Crystal record: Ca3MgZn2N2As2 (Pm)

This crystal was modelled from Ca2ZnNAs (P21/m) by replacing 25% of the Ca by Cd in an ordered pattern, then replacing Cd by Mg.

Method
Structure relaxed by HSE06 in the program VASP. Also run on that structure: GLLB-SC (GPAW). Relaxed separately: r2SCAN (VASP) and the machine-learned potential PET-OMat-S.

Computing times, on virtual CPUs of a shared Intel Xeon server
Method | k-points | One run
HSE06 (VASP) | 2×3×2 | not given
r2SCAN (VASP) | 4×7×4 | not given
GLLB-SC (GPAW) | 4×7×4 | 11 min on 2 CPUs
TASK (VASP) | 4×7×4 | not given
PET-OMat-S | n/a | under 1 s on 1 CPU
One run is the wall time to compute the 10-atom cell from scratch, at fixed geometry with those k-points, plus any analysis of its bands, orbitals and charges, which differs between methods. Semilocal runs correct the energies, forces and stresses of HSE06 (VASP) for a coarse k-mesh, and a single run's time leaves them out.

Optical values are for the mean permittivity over polarisations, from direct transitions, broadened by 0.1 eV or more, and lack excitons, local fields and phonons. They have a k-mesh of their own (6×10×6), which can leave them a few per cent off. For HSE06 they come from its own bands, often on a coarser mesh. The onset of absorption is not the band gap. In tests on known crystals, it was typically 23% too low in PBEsol and 8% too low in r2SCAN, but 9% too high with the hybrid HSE06. In tests on transparent crystals, the index at 589 nm was typically 11% too high in PBEsol and 6% too high in r2SCAN, and 3 or 4% off with the hybrid HSE06. The HSE06 k-mesh is coarse, which can put its gap about 0.1 eV off.

Structure
Monoclinic, Pm (No. 6), with a = 6.670 Å, b = 3.765 Å, c = 7.727 Å, β = 106.7°
N 1b (0.843, 1/2, 0.829), 1a (0.159, 0, 0.190)
Mg 1b (0.137, 1/2, 0.352)
Ca 1a (0.854, 0, 0.626), 1b (0.200, 1/2, 0.975), 1a (0.801, 0, 0.032)
Zn 1b (0.543, 1/2, 0.723), 1a (0.459, 0, 0.290)
As 1b (0.693, 1/2, 0.306), 1a (0.309, 0, 0.677)

Zn has 2 As at 2.40 to 2.42 and 1 N at 1.93 to 1.94 Å.

Properties
Property | HSE06 | r2SCAN | PET-OMat-S | GLLB-SC
Band gap (eV) | 1.18 | 0.89 | n/a | 1.31
Formation energy (eV/atom) | −0.801 | −0.914 | −0.762 | n/a
Volume per atom (Å³) | 18.59 | 18.55 | 18.84 | n/a
Onset of strong absorption (10 per μm), in eV | 2.84 | 2.44 | n/a | n/a
Reflectance at 589 nm (%) | 25.9 | 30.6 | n/a | n/a
Refractive index at 589 nm | 3.07 | 3.47 | n/a | n/a

In HSE06 the gap is direct; the valence edge is mainly As p. LDA in the program GPAW disagrees on the band gap, giving 0.30 eV. PBEsol in the program VASP disagrees on the band gap, giving 0.48 eV.

Stability
At 0 K, PET-OMat-S finds no imaginary vibration in a supercell of 40 atoms.